Relaxed structures: Cu2ZnSnS4

A uniaxial stress strained Cu2ZnSnS4 along [001]. Positive strain is tensile. The atoms and the rest of the lattice relaxed, so that the only stress is the imposed one.

Cu2ZnSnS4 (I-42m), +0.5% uniaxial strain along [001], relaxed in PBE (VASP):
{"group": "I-42m", "cell": {"a": 5.454, "c": 11.013}, "sites": [["Cu", "4d", 0, 0.5, 0.25], ["S", "8i", 0.2422, 0.2422, 0.8666], ["Sn", "2b", 0, 0, 0.5], ["Zn", "2a", 0, 0, 0]]}

Cu2ZnSnS4 (I-42m), +1% uniaxial strain along [001], relaxed in PBE (VASP):
{"group": "I-42m", "cell": {"a": 5.444, "c": 11.068}, "sites": [["Cu", "4d", 0, 0.5, 0.25], ["S", "8i", 0.2422, 0.2422, 0.8667], ["Sn", "2b", 0, 0, 0.5], ["Zn", "2a", 0, 0, 0]]}

Cu2ZnSnS4 (I-42m), +1.5% uniaxial strain along [001], relaxed in PBE (VASP):
{"group": "I-42m", "cell": {"a": 5.434, "c": 11.122}, "sites": [["Cu", "4d", 0, 0.5, 0.25], ["S", "8i", 0.2422, 0.2422, 0.8669], ["Sn", "2b", 0, 0, 0.5], ["Zn", "2a", 0, 0, 0]]}

Cu2ZnSnS4 (I-42m), +1.5% uniaxial strain along [001], other dimensions held, relaxed in PBE (VASP):
{"group": "I-42m", "cell": {"a": 5.464, "c": 11.122}, "sites": [["Cu", "4d", 0, 0.5, 0.25], ["S", "8i", 0.2424, 0.2424, 0.8669], ["Sn", "2b", 0, 0, 0.5], ["Zn", "2a", 0, 0, 0]]}
